Relaxed structures: Sc4ZrPd5

Films of Sc4ZrPd5 with (110) faces were cut to different thicknesses. Each has the bulk's composition, and bare surfaces. The in-plane lattice was held at the bulk's, and all atoms relaxed.

Sc4ZrPd5 (P4/mmm), relaxed in PBEsol:
{"group": "P4/mmm", "cell": {"a": 3.224, "c": 16.852}, "sites": [["Pd", "1d", 0.5, 0.5, 0.5], ["Pd", "2h", 0.5, 0.5, 0.1057], ["Pd", "2h", 0.5, 0.5, 0.3023], ["Sc", "2g", 0, 0, 0.2024], ["Sc", "2g", 0, 0, 0.4008], ["Zr", "1a", 0, 0, 0]]}

The (110) surface of Sc4ZrPd5 (P4/mmm), 4.6 Å film, relaxed in r2SCAN:
20
Lattice="16.9114 0 0 0 4.6157 0 0 0 15.2796" pbc="T T F"
Zr 0 2.308 6.424
Sc 3.394 2.308 6.452
Sc 6.756 2.308 6.471
Sc 10.155 2.308 6.471
Sc 13.517 2.308 6.452
Pd 5.059 0 6.742
Pd 8.456 0 6.746
Pd 11.852 0 6.742
Pd 1.634 0 6.751
Pd 15.278 0 6.751
Pd 1.634 2.308 8.529
Pd 5.059 2.308 8.537
Pd 8.456 2.308 8.534
Pd 11.852 2.308 8.537
Pd 15.278 2.308 8.529
Sc 3.394 0 8.828
Sc 6.756 0 8.809
Sc 10.155 0 8.809
Sc 13.517 0 8.828
Zr 0 0 8.855

The (110) surface of Sc4ZrPd5 (P4/mmm), 4.6 Å film, relaxed in PBEsol:
20
Lattice="16.85 0 0 0 4.5597 0 0 0 15.2796" pbc="T T F"
Zr 0 2.28 6.425
Sc 3.381 2.28 6.448
Sc 13.469 2.28 6.448
Sc 6.732 2.28 6.468
Sc 10.118 2.28 6.468
Pd 1.632 0 6.762
Pd 5.04 0 6.756
Pd 8.425 0 6.76
Pd 11.81 0 6.756
Pd 15.218 0 6.762
Pd 1.632 2.28 8.517
Pd 5.04 2.28 8.523
Pd 8.425 2.28 8.52
Pd 11.81 2.28 8.523
Pd 15.218 2.28 8.517
Sc 3.381 0 8.832
Sc 6.732 0 8.811
Sc 10.118 0 8.811
Sc 13.469 0 8.832
Zr 0 0 8.855

The (110) surface of Sc4ZrPd5 (P4/mmm), 6.8 Å film, relaxed in r2SCAN:
30
Lattice="16.9114 0 0 0 4.6157 0 0 0 17.5592" pbc="T T F"
Zr 0 2.308 6.387
Sc 3.409 2.308 6.451
Sc 6.768 2.308 6.469
Sc 10.143 2.308 6.469
Sc 13.502 2.308 6.451
Pd 1.67 0 6.687
Pd 5.076 0 6.689
Pd 8.456 0 6.681
Pd 11.835 0 6.689
Pd 15.241 0 6.687
Zr 0 0 8.78
Sc 3.425 0 8.78
Sc 6.776 0 8.78
Sc 10.135 0 8.78
Sc 13.486 0 8.78
Pd 1.557 2.308 8.78
Pd 5.108 2.308 8.78
Pd 8.456 2.308 8.78
Pd 11.803 2.308 8.78
Pd 15.354 2.308 8.78
Pd 1.67 0 10.872
Pd 5.076 0 10.87
Pd 8.456 0 10.878
Pd 11.835 0 10.87
Pd 15.241 0 10.872
Sc 3.409 2.308 11.108
Sc 6.768 2.308 11.09
Sc 10.143 2.308 11.09
Sc 13.502 2.308 11.108
Zr 0 2.308 11.173

The (110) surface of Sc4ZrPd5 (P4/mmm), 6.8 Å film, relaxed in PBEsol:
30
Lattice="16.85 0 0 0 4.5597 0 0 0 17.5592" pbc="T T F"
Zr 0 2.28 6.405
Sc 3.397 2.28 6.464
Sc 6.743 2.28 6.48
Sc 10.107 2.28 6.48
Sc 13.453 2.28 6.464
Pd 1.666 0 6.702
Pd 5.058 0 6.709
Pd 8.425 0 6.7
Pd 11.792 0 6.709
Pd 15.184 0 6.702
Zr 0 0 8.78
Sc 3.408 0 8.78
Sc 6.752 0 8.78
Sc 10.098 0 8.78
Sc 13.442 0 8.78
Pd 1.555 2.28 8.78
Pd 5.089 2.28 8.78
Pd 8.425 2.28 8.78
Pd 11.761 2.28 8.78
Pd 15.295 2.28 8.78
Pd 1.666 0 10.857
Pd 5.058 0 10.851
Pd 8.425 0 10.859
Pd 11.792 0 10.851
Pd 15.184 0 10.857
Sc 3.397 2.28 11.095
Sc 6.743 2.28 11.079
Sc 10.107 2.28 11.079
Sc 13.453 2.28 11.095
Zr 0 2.28 11.154

The (110) surface of Sc4ZrPd5 (P4/mmm), 9.1 Å film, relaxed in r2SCAN:
40
Lattice="16.9114 0 0 0 4.6157 0 0 0 19.8388" pbc="T T F"
Sc 3.414 2.308 6.38
Sc 6.775 2.308 6.414
Sc 10.137 2.308 6.414
Sc 13.497 2.308 6.38
Pd 1.729 0 6.744
Pd 5.122 0 6.654
Pd 8.456 0 6.683
Pd 11.789 0 6.654
Pd 15.182 0 6.744
Zr 0 2.308 6.719
Pd 1.938 2.308 8.737
Pd 5.125 2.308 8.693
Pd 8.456 2.308 8.714
Pd 11.787 2.308 8.693
Pd 14.973 2.308 8.737
Sc 3.49 0 8.764
Sc 6.786 0 8.78
Sc 10.125 0 8.78
Sc 13.421 0 8.764
Zr 0 0 8.927
Zr 0 2.308 10.912
Pd 1.938 0 11.102
Pd 5.125 0 11.145
Pd 8.456 0 11.125
Pd 11.787 0 11.145
Pd 14.973 0 11.102
Sc 3.49 2.308 11.075
Sc 6.786 2.308 11.059
Sc 10.125 2.308 11.059
Sc 13.421 2.308 11.075
Zr 0 0 13.119
Pd 1.729 2.308 13.094
Pd 15.182 2.308 13.094
Pd 5.122 2.308 13.185
Pd 8.456 2.308 13.155
Pd 11.789 2.308 13.185
Sc 6.775 0 13.425
Sc 10.137 0 13.425
Sc 3.414 0 13.458
Sc 13.497 0 13.458

The (110) surface of Sc4ZrPd5 (P4/mmm), 9.1 Å film, relaxed in PBEsol:
40
Lattice="16.85 0 0 0 4.5597 0 0 0 19.8388" pbc="T T F"
Sc 3.397 2.28 6.402
Sc 6.753 2.28 6.434
Sc 10.097 2.28 6.434
Sc 13.453 2.28 6.402
Pd 5.106 0 6.683
Pd 8.425 0 6.715
Pd 11.744 0 6.683
Pd 1.74 0 6.773
Pd 15.11 0 6.773
Zr 0 2.28 6.781
Pd 5.108 2.28 8.694
Pd 8.425 2.28 8.72
Pd 11.742 2.28 8.694
Sc 3.48 0 8.779
Sc 6.762 0 8.795
Sc 10.088 0 8.795
Sc 13.37 0 8.779
Pd 1.941 2.28 8.757
Pd 14.909 2.28 8.757
Zr 0 0 8.952
Zr 0 2.28 10.887
Sc 6.762 2.28 11.043
Sc 10.088 2.28 11.043
Pd 1.941 0 11.082
Pd 5.108 0 11.144
Pd 8.425 0 11.119
Pd 11.742 0 11.144
Pd 14.909 0 11.082
Sc 3.48 2.28 11.06
Sc 13.37 2.28 11.06
Zr 0 0 13.058
Pd 1.74 2.28 13.066
Pd 8.425 2.28 13.124
Pd 15.11 2.28 13.066
Pd 5.106 2.28 13.155
Pd 11.744 2.28 13.155
Sc 3.397 0 13.436
Sc 6.753 0 13.405
Sc 10.097 0 13.405
Sc 13.453 0 13.436
